Relaxed structures: La3Te4

A uniaxial stress strained La3Te4 along [110]. Positive strain is tensile. The atoms and the rest of the lattice relaxed, so that the only stress is the imposed one.

La3Te4 (I-43d), -2% uniaxial strain along [110], relaxed in r2SCAN:
{"group": "Fdd2", "cell": {"a": 13.466, "b": 13.862, "c": 9.751}, "sites": [["La", "8a", 0, 0, 0.3755], ["La", "16b", 0.0634, 0.3128, 0.2499], ["Te", "16b", 0.0494, 0.3753, 0.5751], ["Te", "16b", 0.1238, 0.3005, 0.9249]]}

La3Te4 (I-43d), -2% uniaxial strain along [110], relaxed in PBEsol:
{"group": "Fdd2", "cell": {"a": 13.2, "b": 13.583, "c": 9.558}, "sites": [["La", "8a", 0, 0, 0.3753], ["La", "16b", 0.0631, 0.3129, 0.2496], ["Te", "16b", 0.0474, 0.3753, 0.5776], ["Te", "16b", 0.1238, 0.2978, 0.9226]]}

La3Te4 (I-43d), -1% uniaxial strain along [110], relaxed in r2SCAN:
{"group": "Fdd2", "cell": {"a": 13.603, "b": 13.797, "c": 9.734}, "sites": [["La", "8a", 0, 0, 0.3752], ["La", "16b", 0.0631, 0.3128, 0.2499], ["Te", "16b", 0.0497, 0.3751, 0.575], ["Te", "16b", 0.1244, 0.3003, 0.9249]]}

La3Te4 (I-43d), -1% uniaxial strain along [110], relaxed in PBEsol:
{"group": "Fdd2", "cell": {"a": 13.334, "b": 13.524, "c": 9.541}, "sites": [["La", "8a", 0, 0, 0.3751], ["La", "16b", 0.0628, 0.3127, 0.2498], ["Te", "16b", 0.0475, 0.3751, 0.5775], ["Te", "16b", 0.1244, 0.2977, 0.9226]]}

La3Te4 (I-43d), +1% uniaxial strain along [110], relaxed in r2SCAN:
{"group": "Fdd2", "cell": {"a": 13.687, "b": 13.878, "c": 9.694}, "sites": [["La", "8a", 0, 0, 0.3751], ["La", "16b", 0.0619, 0.3115, 0.25], ["Te", "16b", 0.0497, 0.3756, 0.5747], ["Te", "16b", 0.125, 0.0507, 0.6753]]}

La3Te4 (I-43d), +1% uniaxial strain along [110], relaxed in PBEsol:
{"group": "Fdd2", "cell": {"a": 13.418, "b": 13.604, "c": 9.506}, "sites": [["La", "8a", 0, 0, 0.3751], ["La", "16b", 0.0622, 0.312, 0.2499], ["Te", "16b", 0.0475, 0.3756, 0.5773], ["Te", "16b", 0.125, 0.2979, 0.9228]]}

La3Te4 (I-43d), +2% uniaxial strain along [110], relaxed in r2SCAN:
{"group": "Fdd2", "cell": {"a": 13.652, "b": 14.015, "c": 9.657}, "sites": [["La", "8a", 0, 0, 0.3748], ["La", "16b", 0.0602, 0.3088, 0.2502], ["Te", "16b", 0.0491, 0.3762, 0.5741], ["Te", "16b", 0.1245, 0.0518, 0.6757]]}

La3Te4 (I-43d), +2% uniaxial strain along [110], relaxed in PBEsol:
{"group": "Fdd2", "cell": {"a": 13.371, "b": 13.738, "c": 9.485}, "sites": [["La", "8a", 0, 0, 0.375], ["La", "16b", 0.0617, 0.3112, 0.2499], ["Te", "16b", 0.0473, 0.3762, 0.5771], ["Te", "16b", 0.125, 0.0483, 0.6731]]}

La3Te4 (I-43d), +2% uniaxial strain along [110], other dimensions held, relaxed in r2SCAN:
{"group": "Fdd2", "cell": {"a": 13.74, "b": 14.015, "c": 9.716}, "sites": [["La", "8a", 0, 0, 0.3749], ["La", "16b", 0.0607, 0.3097, 0.2502], ["Te", "16b", 0.0498, 0.3759, 0.5739], ["Te", "16b", 0.1247, 0.0518, 0.676]]}

La3Te4 (I-43d), +2% uniaxial strain along [110], other dimensions held, relaxed in PBEsol:
{"group": "Fdd2", "cell": {"a": 13.469, "b": 13.738, "c": 9.524}, "sites": [["La", "8a", 0, 0, 0.375], ["La", "16b", 0.0616, 0.3113, 0.2499], ["Te", "16b", 0.0476, 0.376, 0.5768], ["Te", "16b", 0.1249, 0.0484, 0.6732]]}
